Crystal record: Ru2RhNi (Pmmm)

Ru2RhNi was derived from Ru2CoNi (P2/m; itself made from CoFe by substitution) by replacing Co by Rh.

Method
Structure relaxed by PBEsol in the program VASP. Relaxed separately: the machine-learned potential PET-OMat-S.

Computing times, on virtual CPUs of a shared server
Method | k-points | One run
PBEsol (VASP) | 14×8×8 | 2.4 min on 2 CPUs
LAK (VASP) | 14×8×8 | 6.4 min on 4 CPUs
PET-OMat-S | n/a | under 1 s on 1 CPU
One run is the wall time to compute the 4-atom cell from scratch, at fixed geometry with those k-points, plus any analysis of its bands, orbitals and charges, which differs between methods.

The cell's proportions changed by 57% as it relaxed. The density of states is a broadened average over interpolated bands, and can be 20% or more from the value at the Fermi level itself. The properties listed below are for a state with no moment on Ni. The Fermi velocity is from interpolated bands, which at times puts it 10 to 20% too low.

Structure
The crystal is orthorhombic (Pmmm). Its primitive cell in extended XYZ format, in Å:
4
Lattice="2.5901 0 -0.4524 0 3.7249 0 -1.6964 0 5.5685" pbc="T T T"
Rh 0.447 0 2.558
Ni 0 0 0
Ru 1.508 1.862 0.991
Ru -0.614 1.862 4.125

Stability
At 0 K, PET-OMat-S finds no imaginary vibration in a supercell of 64 atoms. In PBEsol it is unstable against its elements.

Properties
Property | PBEsol | PET-OMat-S
Formation energy (eV/atom) | 0.117 | 0.122
Volume per atom (Å³) | 12.72 | 13.18
Bulk modulus (GPa) | n/a | 256
Density of states at E_F (states/eV per atom) | 1.35 | n/a
Mean Fermi velocity (10⁵ m/s) | 3.3 | n/a

It has no band gap in PBEsol, and the states at the Fermi level are mainly Ru d and Ni d.